Relaxed structures: RhPt3Zn4

In RhPt3Zn4, one Zn atom in 16 was replaced by Mg or Ga. All runs used one cell of 32 atoms, in which the atoms and the lattice relaxed.

RhPt3Zn4 (P4/mmm), relaxed in SOGGA (VASP):
{"group": "P4/mmm", "cell": {"a": 4.245, "c": 6.015}, "sites": [["Pt", "1b", 0, 0, 0.5], ["Pt", "1c", 0.5, 0.5, 0], ["Pt", "1d", 0.5, 0.5, 0.5], ["Rh", "1a", 0, 0, 0], ["Zn", "4i", 0, 0.5, 0.2457]]}

Mg substituting for Zn in RhPt3Zn4 (P4/mmm), 1 in 16, relaxed in r2SCAN (our DFT code):
32
Lattice="0 8.5673 0 -8.5684 0 0 4.2842 4.2837 6.0662" pbc="T T T"
Rh -4.284 4.288 0.003
Pt -6.419 6.426 0.005
Pt -2.149 6.426 0.005
Rh -4.284 8.563 0.003
Zn -4.284 2.142 1.487
Mg 0 2.142 1.497
Zn -6.437 4.273 1.488
Zn -2.132 4.273 1.488
Zn -4.284 6.426 1.488
Zn 0 6.425 1.487
Zn -6.437 8.578 1.488
Zn -2.132 8.578 1.488
Pt -4.284 4.289 3.029
Pt 0 4.311 3.05
Pt -6.419 6.425 3.028
Pt -2.149 6.425 3.028
Pt 0 8.54 3.05
Pt -4.284 8.562 3.029
Pt -6.399 10.709 3.052
Pt -2.169 10.709 3.052
Zn -2.142 4.283 4.578
Zn 2.142 4.283 4.578
Zn -4.284 6.426 4.592
Zn 0 6.425 4.578
Zn -2.142 8.568 4.578
Zn 2.142 8.568 4.578
Zn -4.284 10.709 4.582
Zn 0 10.709 4.563
Pt -2.121 6.425 6.048
Pt 2.121 6.425 6.048
Rh -4.284 8.594 6.047
Rh -4.284 12.824 6.047

Mg substituting for Zn in RhPt3Zn4 (P4/mmm), 1 in 16, relaxed in PBEsol (our DFT code):
32
Lattice="0 8.5318 0 -8.5331 0 0 4.2665 4.2659 6.0405" pbc="T T T"
Rh -4.267 4.271 0.004
Pt -6.392 6.399 0.006
Pt -2.141 6.399 0.006
Rh -4.267 8.527 0.004
Zn -4.267 2.133 1.483
Mg 0 2.133 1.491
Zn -6.411 4.254 1.482
Zn -2.122 4.254 1.482
Zn -4.267 6.399 1.483
Zn 0 6.399 1.482
Zn -6.411 8.544 1.482
Zn -2.122 8.544 1.482
Pt -4.267 4.272 3.016
Pt 0 4.295 3.039
Pt -6.392 6.399 3.015
Pt -2.141 6.399 3.015
Pt -4.267 8.525 3.016
Pt 0 8.503 3.039
Pt -6.371 10.665 3.04
Pt -2.163 10.665 3.04
Zn 0 10.665 4.541
Zn -2.133 4.265 4.557
Zn 2.133 4.265 4.557
Zn -4.267 6.399 4.573
Zn 0 6.399 4.557
Zn -2.133 8.533 4.557
Zn 2.133 8.533 4.557
Zn -4.267 10.665 4.562
Pt -2.109 6.399 6.021
Pt 2.109 6.399 6.021
Rh -4.267 8.561 6.019
Rh -4.267 12.769 6.019

Mg substituting for Zn in RhPt3Zn4 (P4/mmm), 1 in 16, relaxed in SOGGA (VASP):
32
Lattice="0 8.5041 0 -8.5054 0 0 4.2527 4.252 6.0247" pbc="T T T"
Rh -4.253 4.257 0.003
Pt -6.372 6.378 0.005
Pt -2.133 6.378 0.005
Rh -4.253 8.499 0.003
Zn -4.253 2.126 1.48
Mg 0 2.126 1.486
Zn -6.39 4.241 1.479
Zn -2.116 4.241 1.479
Zn -4.253 6.378 1.48
Zn 0 6.378 1.479
Zn -6.39 8.515 1.479
Zn -2.116 8.515 1.479
Pt -4.253 4.258 3.008
Pt 0 4.28 3.031
Pt -6.372 6.378 3.007
Pt -2.133 6.378 3.007
Pt -4.253 8.498 3.008
Pt 0 8.476 3.031
Pt -6.351 10.63 3.032
Pt -2.155 10.63 3.032
Zn -2.126 4.251 4.545
Zn 2.126 4.251 4.545
Zn 0 6.378 4.544
Zn -2.126 8.505 4.545
Zn 2.126 8.505 4.545
Zn -4.253 10.63 4.549
Zn 0 10.63 4.529
Zn -4.253 6.378 4.559
Pt -2.103 6.378 6.006
Pt 2.103 6.378 6.006
Rh -4.253 8.532 6.004
Rh -4.253 12.728 6.004

Mg substituting for Zn in RhPt3Zn4 (P4/mmm), 1 in 16, relaxed in HSE06 (our DFT code):
32
Lattice="0 8.5824 0 -8.584 0 0 4.292 4.2912 6.0893" pbc="T T T"
Rh -4.292 4.294 0.002
Pt -6.433 6.437 0.004
Pt -2.151 6.437 0.004
Rh -4.292 8.579 0.002
Zn -4.292 2.146 1.488
Mg 0 2.146 1.497
Zn -6.446 4.283 1.489
Zn -2.138 4.283 1.489
Zn -4.292 6.437 1.489
Zn 0 6.437 1.488
Zn -6.446 8.591 1.489
Zn -2.138 8.591 1.489
Pt -4.292 4.295 3.042
Pt -6.433 6.437 3.041
Pt -2.151 6.437 3.041
Pt -4.292 8.579 3.042
Pt 0 4.313 3.058
Pt 0 8.56 3.058
Pt -6.416 10.728 3.06
Pt -2.168 10.728 3.06
Zn -2.146 4.29 4.6
Zn 2.146 4.29 4.6
Zn -4.292 6.437 4.61
Zn 0 6.437 4.6
Zn -2.146 8.583 4.6
Zn 2.146 8.583 4.6
Zn -4.292 10.728 4.604
Zn 0 10.728 4.588
Pt -2.128 6.437 6.074
Pt 2.128 6.437 6.074
Rh -4.292 8.603 6.074
Rh -4.292 12.853 6.074

Ga substituting for Zn in RhPt3Zn4 (P4/mmm), 1 in 16, relaxed in r2SCAN (our DFT code) (doubtful: the cells may differ in a second way, such as a distortion that only some of them made, so their differences needn't come from the stated change):
32
Lattice="0 8.2244 0 -8.2355 0 0 4.1177 4.1122 6.5834" pbc="T T T"
Pt -6.178 2.056 0.015
Pt -2.057 2.056 0.015
Rh 0 4.093 0.033
Rh 0 8.243 0.033
Zn -4.118 2.056 1.619
Ga 0 2.056 1.599
Zn -6.145 4.137 1.617
Zn -2.09 4.137 1.617
Zn -4.118 6.168 1.615
Zn 0 6.168 1.617
Zn -6.145 8.2 1.617
Zn -2.09 8.2 1.617
Pt -2.05 2.056 3.278
Pt 2.05 2.056 3.278
Pt -4.118 4.107 3.306
Pt 0 4.097 3.267
Pt -2.054 6.168 3.301
Pt 2.054 6.168 3.301
Pt -4.118 8.23 3.306
Pt 0 8.239 3.267
Zn -2.061 4.113 4.968
Zn 2.061 4.113 4.968
Zn -4.118 6.168 4.957
Zn 0 6.168 4.959
Zn -2.061 8.223 4.968
Zn 2.061 8.223 4.968
Zn -4.118 10.281 4.972
Zn 0 10.281 4.975
Rh 0 4.117 6.568
Rh 0 8.219 6.568
Pt -2.065 10.281 6.574
Pt 2.065 10.281 6.574

Ga substituting for Zn in RhPt3Zn4 (P4/mmm), 1 in 16, relaxed in PBEsol (our DFT code) (doubtful: the cells may differ in a second way, such as a distortion that only some of them made, so their differences needn't come from the stated change):
32
Lattice="0 8.1432 0 -8.1549 0 0 4.0774 4.0716 6.63" pbc="T T T"
Pt -6.115 2.036 0.014
Pt -2.04 2.036 0.014
Rh 0 4.055 0.033
Rh 0 8.159 0.033
Zn -4.077 2.036 1.632
Ga 0 2.036 1.612
Zn -6.084 4.096 1.63
Zn -2.071 4.096 1.63
Zn -4.077 6.107 1.627
Zn 0 6.107 1.631
Zn -6.084 8.119 1.63
Zn -2.071 8.119 1.63
Pt -6.123 2.036 3.301
Pt -2.032 2.036 3.301
Pt -4.077 4.068 3.329
Pt 0 4.059 3.29
Pt -2.035 6.107 3.324
Pt 2.035 6.107 3.324
Pt -4.077 8.147 3.329
Pt 0 8.156 3.29
Zn -2.041 4.073 5.001
Zn 2.041 4.073 5.001
Zn -4.077 6.107 4.995
Zn 0 6.107 4.992
Zn -2.041 8.142 5.001
Zn 2.041 8.142 5.001
Zn -4.077 10.179 5.007
Zn 0 10.179 5.005
Rh 0 4.076 6.614
Rh 0 8.139 6.614
Pt -2.044 10.179 6.62
Pt 2.044 10.179 6.62

Ga substituting for Zn in RhPt3Zn4 (P4/mmm), 1 in 16, relaxed in SOGGA (VASP) (doubtful: the cells may differ in a second way, such as a distortion that only some of them made, so their differences needn't come from the stated change):
32
Lattice="0 8.1182 0 -8.1287 0 0 4.0643 4.0591 6.6111" pbc="T T T"
Pt -6.096 2.03 0.014
Pt -2.032 2.03 0.014
Rh 0 4.044 0.031
Rh 0 8.133 0.031
Zn -4.064 2.03 1.628
Ga 0 2.03 1.609
Zn -6.067 4.082 1.626
Zn -2.062 4.082 1.626
Zn -4.064 6.089 1.624
Zn 0 6.089 1.626
Zn -6.067 8.095 1.626
Zn -2.062 8.095 1.626
Pt -6.102 2.03 3.292
Pt -2.026 2.03 3.292
Pt 0 4.048 3.282
Pt -4.064 4.055 3.319
Pt -2.029 6.089 3.314
Pt 2.029 6.089 3.314
Pt -4.064 8.122 3.319
Pt 0 8.13 3.282
Zn -2.034 4.06 4.986
Zn 2.034 4.06 4.986
Zn -4.064 6.089 4.981
Zn 0 6.089 4.978
Zn -2.034 8.117 4.986
Zn 2.034 8.117 4.986
Zn -4.064 10.148 4.992
Zn 0 10.148 4.989
Rh 0 4.063 6.596
Rh 0 8.114 6.596
Pt -2.037 10.148 6.602
Pt 2.037 10.148 6.602

Ga substituting for Zn in RhPt3Zn4 (P4/mmm), 1 in 16, relaxed in HSE06 (our DFT code) (doubtful: the cells may differ in a second way, such as a distortion that only some of them made, so their differences needn't come from the stated change):
32
Lattice="0 8.3714 0 -8.381 0 0 4.1905 4.1857 6.3957" pbc="T T T"
Rh 0 0.024 0.032
Pt -6.295 2.093 0.016
Pt -2.086 2.093 0.016
Rh 0 4.162 0.032
Ga 0 2.093 1.543
Zn -4.19 2.093 1.566
Zn -6.258 4.208 1.565
Zn -2.123 4.208 1.565
Zn -4.19 6.279 1.562
Zn 0 6.279 1.565
Zn -6.258 8.349 1.565
Zn -2.123 8.349 1.565
Pt -2.081 2.093 3.183
Pt 2.081 2.093 3.183
Pt -4.19 4.179 3.209
Pt 0 4.165 3.175
Pt -2.089 6.279 3.205
Pt 2.089 6.279 3.205
Pt -4.19 8.379 3.209
Pt 0 8.392 3.175
Zn -2.097 4.187 4.833
Zn 2.097 4.187 4.833
Zn -4.19 6.279 4.811
Zn 0 6.279 4.826
Zn -2.097 8.37 4.833
Zn 2.097 8.37 4.833
Zn -4.19 10.464 4.837
Zn 0 10.464 4.848
Rh 0 4.193 6.383
Rh 0 8.364 6.383
Pt -2.102 10.464 6.388
Pt 2.102 10.464 6.388
